Relaxed structures: Pt2Cu

The outermost plane of Pt on both faces of a (0001) film of Pt2Cu was replaced by Ni, Pd or Au. The film has 6 atoms in its cell. They relaxed, at the in-plane lattice that an earlier step gave it.

A (0001) film of Pt2Cu, about 13 Å thick, relaxed in PBEsol (VASP):
6
Lattice="2.6971 0 0 -1.3486 2.3358 0 0 0 23.837" pbc="T T F"
Pt 0 0 6.494
Cu 1.349 0.779 8.586
Pt 0 1.557 10.71
Pt 1.349 0.779 13.127
Cu 0 1.557 15.251
Pt 0 0 17.343

A (0001) film of Pt2Cu, about 13 Å thick, relaxed in r2SCAN (our DFT code):
6
Lattice="2.6971 0 0 -1.3486 2.3358 0 0 0 23.837" pbc="T T F"
Pt 0 0 6.441
Cu 1.349 0.779 8.547
Pt 0 1.557 10.683
Pt 1.349 0.779 13.154
Cu 0 1.557 15.29
Pt 0 0 17.396

A (0001) film of Pt2Cu, about 13 Å thick, with Ni for the outermost Pt, spin-polarized, relaxed in PBEsol (VASP):
6
Lattice="2.6971 0 0 -1.3486 2.3358 0 0 0 23.844" pbc="T T F"
Ni 0 0 6.711
Cu 1.349 0.779 8.584
Pt 0 1.557 10.709
Pt 1.349 0.779 13.135
Cu 0 1.557 15.26
Ni 0 0 17.133

A (0001) film of Pt2Cu, about 13 Å thick, with Ni for the outermost Pt, spin-polarized, relaxed in r2SCAN (our DFT code):
6
Lattice="2.6971 0 0 -1.3486 2.3358 0 0 0 23.844" pbc="T T F"
Ni 0 0 6.64
Cu 1.349 0.779 8.532
Pt 0 1.557 10.674
Pt 1.349 0.779 13.17
Cu 0 1.557 15.312
Ni 0 0 17.204

A (0001) film of Pt2Cu, about 13 Å thick, with Pd for the outermost Pt, relaxed in PBEsol (VASP):
6
Lattice="2.6971 0 0 -1.3486 2.3358 0 0 0 23.844" pbc="T T F"
Pd 0 0 6.517
Cu 1.349 0.779 8.586
Pt 0 1.557 10.71
Pt 1.349 0.779 13.134
Cu 0 1.557 15.258
Pd 0 0 17.327

A (0001) film of Pt2Cu, about 13 Å thick, with Pd for the outermost Pt, relaxed in r2SCAN (our DFT code):
6
Lattice="2.6971 0 0 -1.3486 2.3358 0 0 0 23.844" pbc="T T F"
Pd 0 0 6.459
Cu 1.349 0.779 8.546
Pt 0 1.557 10.682
Pt 1.349 0.779 13.162
Cu 0 1.557 15.298
Pd 0 0 17.385

A (0001) film of Pt2Cu, about 13 Å thick, with Au for the outermost Pt, relaxed in PBEsol (VASP):
6
Lattice="2.6971 0 0 -1.3486 2.3358 0 0 0 23.844" pbc="T T F"
Au 0 0 6.388
Cu 1.349 0.779 8.593
Pt 0 1.557 10.702
Pt 1.349 0.779 13.142
Cu 0 1.557 15.251
Au 0 0 17.456

A (0001) film of Pt2Cu, about 13 Å thick, with Au for the outermost Pt, relaxed in r2SCAN (our DFT code):
6
Lattice="2.6971 0 0 -1.3486 2.3358 0 0 0 23.844" pbc="T T F"
Au 0 0 6.317
Cu 1.349 0.779 8.553
Pt 0 1.557 10.671
Pt 1.349 0.779 13.173
Cu 0 1.557 15.291
Au 0 0 17.527
